Computed properties of Sc6YGaN8 (P-1)

This crystal was built from Sc3AlN4 (C2/m; itself made from ScN by substitution) by replacing Al by Y, then replacing 50% of the Y by Ga in an ordered pattern.

We optimised the atoms and lattice with plane-wave r2SCAN in VASP, keeping the symmetry. We then ran the hybrid PBEsol0 (VASP) on the result. For comparison we relaxed it with PBEsol (VASP).

Computing times, on virtual CPUs of a shared Intel Xeon server
Method | k-points | One run
r2SCAN (VASP) | 5×4×4 | 3.8 min on 6 CPUs
PBEsol (VASP) | 5×4×4 | 6.1 min on 2 CPUs
LAK (VASP) | 5×4×4 | 9 min on 4 CPUs
PBEsol0 (VASP) | 3×3×3 | 15 min on 16 CPUs
One run is the wall time to compute the 16-atom cell from scratch, at fixed geometry with those k-points, plus any analysis of its bands, orbitals and charges, which differs between methods.

{"space_group": "P-1 (No. 2)", "abc_angstrom": [5.561, 6.41, 6.414], "angles": [60.11, 73.15, 73.27], "sites": [["N", "2i", 0.2556, 0.615, 0.1296], ["N", "2i", 0.257, 0.1288, 0.1273], ["N", "2i", 0.2466, 0.6231, 0.6283], ["N", "2i", 0.2544, 0.1304, 0.6153], ["Ga", "1c", 0, 0.5, 0], ["Y", "1a", 0, 0, 0], ["Sc", "2i", 0.5019, 0.7454, 0.2518], ["Sc", "2i", 0.4974, 0.2532, 0.2495], ["Sc", "1b", 0, 0, 0.5], ["Sc", "1g", 0, 0.5, 0.5]]}

At 0 K, the machine-learned potential SevenNet-0 finds no imaginary vibration at the zone centre. Its r2SCAN energy of mixing from Sc3YN4 and Sc3GaN4 in the C2/m structure is +21 meV/atom.

Property | Method and value
Band gap (eV) | r2SCAN gives 0.72, PBEsol0 gives 1.96, PBEsol gives 0.20
Formation energy (eV/atom) | r2SCAN gives −1.874, PBEsol gives −1.763
Volume per atom (Å³) | r2SCAN gives 11.68, PBEsol gives 11.43
Harmonic-mean hole mass (m_e) | r2SCAN gives 0.38

In r2SCAN the valence edge is mainly N p; the conduction edge is mainly Sc d.